Relaxed structures: Ni4Zn

Films of Ni4Zn with (10-11) faces were cut to different thicknesses. Each has the bulk's composition, and bare surfaces. Indices refer to the conventional cell of the ordered crystal (R-3m). On the cubic axes of the simpler crystal in which Ni and Zn aren't told apart, (10-11) is of the type {733}. The in-plane lattice was held at the bulk's, and all atoms relaxed.

Ni4Zn (R-3m), spin-polarized, relaxed in r2SCAN:
{"group": "R-3m", "cell": {"a": 2.503, "c": 30.282}, "sites": [["Ni", "6c", 0, 0, 0.1993], ["Ni", "6c", 0, 0, 0.4018], ["Zn", "3a", 0, 0, 0]]}

The (10-11) surface of Ni4Zn (R-3m), 4.3 Å film, spin-polarized, relaxed in r2SCAN (doubtful: the cells may differ in a second way, such as a distortion that only some of them made, so their differences needn't come from the stated change):
10
Lattice="2.5035 0 0 -1.2518 10.1185 0 0 0 16.8871" pbc="T T F"
Ni 0 1.824 6.512
Zn 0 9.954 7.121
Ni 0 4.044 7.293
Ni 1.252 6.047 7.567
Ni 1.252 8.294 8.406
Ni 1.252 2.292 8.481
Ni 1.252 4.539 9.32
Ni 0 6.542 9.594
Zn 0 0.632 9.766
Ni 0 8.762 10.375

The (10-11) surface of Ni4Zn (R-3m), 4.3 Å film, spin-polarized, relaxed in PBEsol (doubtful: the cells may differ in a second way, such as a distortion that only some of them made, so their differences needn't come from the stated change):
10
Lattice="2.496 0 0 -1.248 10.0562 0 0 0 16.8871" pbc="T T F"
Ni 0 1.829 6.541
Zn 0 9.92 7.144
Ni 0 4.01 7.349
Ni 1.248 6.02 7.539
Ni 1.248 8.234 8.363
Ni 1.248 2.287 8.524
Ni 1.248 4.501 9.348
Ni 0 6.51 9.538
Zn 0 0.601 9.743
Ni 0 8.692 10.346

The (10-11) surface of Ni4Zn (R-3m), 6.5 Å film, spin-polarized, relaxed in r2SCAN:
15
Lattice="2.5035 0 0 -1.2518 10.1185 0 0 0 19.0431" pbc="T T F"
Ni 0 1.989 6.769
Zn 0 10.012 6.984
Ni 1.252 6.107 7.123
Ni 0 4.191 7.791
Ni 1.252 8.266 8.175
Ni 1.252 2.303 8.757
Ni 0 6.342 9.118
Zn 0 0.312 9.522
Ni 1.252 4.4 9.926
Ni 0 8.439 10.286
Ni 0 2.475 10.868
Ni 1.252 6.551 11.253
Ni 0 4.635 11.92
Zn 1.252 0.73 12.059
Ni 1.252 8.753 12.274

The (10-11) surface of Ni4Zn (R-3m), 6.5 Å film, spin-polarized, relaxed in PBEsol:
15
Lattice="2.496 0 0 -1.248 10.0562 0 0 0 19.0431" pbc="T T F"
Ni 0 1.986 6.768
Zn 0 9.971 7.016
Ni 1.248 6.052 7.14
Ni 0 4.148 7.81
Ni 1.248 8.202 8.179
Ni 1.248 2.27 8.755
Ni 0 6.309 9.129
Zn 0 0.31 9.522
Ni 1.248 4.367 9.914
Ni 0 8.406 10.288
Ni 0 2.473 10.864
Ni 1.248 6.528 11.233
Ni 0 4.624 11.903
Zn 1.248 0.704 12.027
Ni 1.248 8.689 12.275

The (10-11) surface of Ni4Zn (R-3m), 8.6 Å film, spin-polarized, relaxed in r2SCAN:
20
Lattice="2.5035 0 0 -1.2518 10.1185 0 0 0 21.1991" pbc="T T F"
Ni 0 1.942 6.819
Zn 0 9.938 6.911
Ni 1.252 6.072 7.114
Ni 0 4.176 7.823
Ni 1.252 8.223 8.162
Ni 1.252 2.308 8.785
Ni 0 6.313 9.122
Zn 0 0.282 9.392
Ni 1.252 4.384 9.99
Ni 0 8.449 10.306
Ni 0 2.448 10.894
Ni 1.252 6.514 11.209
Zn 1.252 0.497 11.807
Ni 0 4.585 12.077
Ni 1.252 8.589 12.414
Ni 1.252 2.674 13.037
Ni 0 6.722 13.376
Ni 1.252 4.826 14.085
Zn 0 0.96 14.288
Ni 0 8.956 14.38

The (10-11) surface of Ni4Zn (R-3m), 8.6 Å film, spin-polarized, relaxed in PBEsol:
20
Lattice="2.496 0 0 -1.248 10.0562 0 0 0 21.1991" pbc="T T F"
Ni 0 1.879 6.862
Zn 0 9.841 6.906
Ni 1.248 6.009 7.133
Ni 0 4.122 7.844
Ni 1.248 8.147 8.171
Ni 1.248 2.29 8.81
Ni 0 6.271 9.133
Zn 0 0.279 9.381
Ni 1.248 4.355 9.99
Ni 0 8.409 10.296
Ni 0 2.421 10.903
Ni 1.248 6.476 11.209
Zn 1.248 0.495 11.818
Ni 0 4.559 12.066
Ni 1.248 8.54 12.389
Ni 1.248 2.684 13.028
Ni 0 6.708 13.355
Ni 1.248 4.821 14.067
Zn 0 0.989 14.293
Ni 0 8.951 14.338
